Orthorhombic Mg4S3Te from first principles

This crystal was derived from Zn4S3Te (Amm2; itself made from ZnS by substitution) by replacing Zn by Mg.

Method
VASP relaxed the cell in PBE, with PBE PAW potentials (Mg, S, Te), a 450 eV cutoff, Gaussian smearing of 0.02 eV. That geometry also served for the hybrid PBE0@PBE (GPAW). A copy was also relaxed with the machine-learned potential MACE-MPA-0 and r2SCAN (GPAW).

Computing times, on virtual CPUs of a shared server
Method | k-points | One run
PBE (VASP) | 7×4×4 | not given
r2SCAN (GPAW) | 7×4×4 | 6.2 min on 6 CPUs
PBE0@PBE (GPAW) | 4×2×2 | 2.1 min on 2 CPUs
MACE-MPA-0 | n/a | under 1 s on 1 CPU
One run is the wall time to compute the 8-atom cell from scratch, at fixed geometry with those k-points, plus any analysis of its bands, orbitals and charges, which differs between methods.

Spin-orbit coupling is left out of the properties listed below, though the crystal holds Te. The formation energy's elemental references include the S8 molecule.

Structure
The crystal is orthorhombic (Amm2). Its primitive cell in POSCAR format:
Mg4S3Te
1.0
4.1698 0 0
0 4.1804 5.874
0 -4.1804 5.874
S Mg Te
3 4 1
Direct
0 0.3725 0.8785
0 0.8785 0.3725
0.5 0.8748 0.8748
0 0.9981 0.9981
0.5 0.9731 0.5096
0.5 0.5096 0.9731
0 0.52 0.52
0.5 0.3734 0.3734

Properties
Property | Method and value
Band gap (eV) | PBE gives 1.61, PBE0@PBE gives 3.10, r2SCAN gives 2.21
Formation energy (eV/atom) | PBE gives −1.232, MACE-MPA-0 gives −1.235
Volume per atom (Å³) | PBE gives 25.60, MACE-MPA-0 gives 25.91, r2SCAN gives 25.19
Bulk modulus (GPa) | PBE gives 48, MACE-MPA-0 gives 48
Harmonic-mean electron mass (m_e) | PBE gives 0.257
Harmonic-mean hole mass (m_e) | PBE gives 0.50
Shear modulus (GPa) | PBE gives 17, MACE-MPA-0 gives 14
Debye temperature from elasticity (K) | PBE gives 293, MACE-MPA-0 gives 267

In PBE the gap is direct; the valence edge is mainly Te p; the conduction edge is mainly S s and Mg s.

Stability
At 0 K, PBE finds no imaginary vibration at the zone centre.